Relaxed structures: TaAlB4

One point defect at a time was put into TaAlB4: B vacancy (site 1 of 2); Al-on-B antisite (site 1 of 2); B vacancy (site 2 of 2). The perfect cell has 24 atoms. Its lattice was held, and the atoms relaxed.

A neutral B vacancy (site 1 of 2) in TaAlB4 (Pmmm), 24-atom cell, relaxed in PBE (VASP):
{"group": "Fmm2", "cell": {"a": 6.644, "b": 12.14, "c": 10.55}, "sites": [["Al", "8b", 0.25, 0.25, 0.1255], ["Al", "8d", 0.2376, 0, 0.1349], ["B", "4a", 0, 0, 0.466], ["B", "4a", 0, 0, 0.7897], ["B", "4a", 0, 0, 0.9576], ["B", "8c", 0, 0.1248, 0.0406], ["B", "8c", 0, 0.1251, 0.7079], ["B", "8c", 0, 0.1257, 0.5453], ["B", "8c", 0, 0.1282, 0.2037], ["B", "8c", 0, 0.2487, 0.9572], ["B", "8c", 0, 0.2496, 0.7877], ["Ta", "16e", 0.2419, 0.1231, 0.3727]]}

A neutral Al-on-B antisite (site 1 of 2) in TaAlB4 (Pmmm), 24-atom cell, relaxed in PBE (VASP):
{"group": "Fmm2", "cell": {"a": 6.644, "b": 12.14, "c": 10.55}, "sites": [["Al", "4a", 0, 0, 0.2783], ["Al", "8b", 0.25, 0.25, 0.1254], ["Al", "8d", 0.2329, 0, 0.6158], ["B", "4a", 0, 0, 0.4703], ["B", "4a", 0, 0, 0.7933], ["B", "4a", 0, 0, 0.9639], ["B", "8c", 0, 0.1233, 0.7107], ["B", "8c", 0, 0.1263, 0.5477], ["B", "8c", 0, 0.1277, 0.0424], ["B", "8c", 0, 0.1434, 0.1989], ["B", "8c", 0, 0.246, 0.7909], ["B", "8c", 0, 0.249, 0.4584], ["Ta", "16e", 0.2463, 0.1281, 0.8784]]}

A neutral B vacancy (site 2 of 2) in TaAlB4 (Pmmm), 24-atom cell, relaxed in PBE (VASP):
{"group": "Fmm2", "cell": {"a": 6.644, "b": 12.14, "c": 10.55}, "sites": [["Al", "16e", 0.2322, 0.1171, 0.0044], ["B", "4a", 0, 0, 0.4155], ["B", "4a", 0, 0, 0.579], ["B", "4a", 0, 0, 0.9102], ["B", "8c", 0, 0.1251, 0.8329], ["B", "8c", 0, 0.1254, 0.3372], ["B", "8c", 0, 0.1254, 0.6627], ["B", "8c", 0, 0.127, 0.1676], ["B", "8c", 0, 0.2492, 0.5819], ["B", "8c", 0, 0.2498, 0.4194], ["Ta", "8b", 0.25, 0.25, 0.2523], ["Ta", "8d", 0.2447, 0, 0.244]]}
